Relaxed structures: Au3InSb

In Au3InSb, every In atom was replaced by Pd, Ag or Sn. Each began in the structure of Au3InSb, and the atoms and the lattice relaxed within its symmetry.

Au3InSb (P2/m), unstable to distortion according to a learned potential, relaxed in PBEsol (VASP):
{"group": "P2/m", "cell": {"a": 5.875, "b": 4.802, "c": 7.652, "beta": 92.21}, "sites": [["Au", "1a", 0, 0, 0], ["Au", "1f", 0, 0.5, 0.5], ["Au", "2m", 0.1947, 0, 0.6586], ["Au", "2n", 0.1966, 0.5, 0.1543], ["In", "2n", 0.3156, 0.5, 0.8137], ["Sb", "2m", 0.3106, 0, 0.311]]}

Au3AgSb (P2/m), held on the lattice of Au3InSb, relaxed in PBEsol (VASP):
{"group": "P2/m", "cell": {"a": 5.875, "b": 4.802, "c": 7.653, "beta": 92.2}, "sites": [["Ag", "2n", 0.3263, 0.5, 0.8153], ["Au", "1a", 0, 0, 0], ["Au", "1f", 0, 0.5, 0.5], ["Au", "2m", 0.1893, 0, 0.6311], ["Au", "2n", 0.171, 0.5, 0.1571], ["Sb", "2m", 0.3444, 0, 0.288]]}
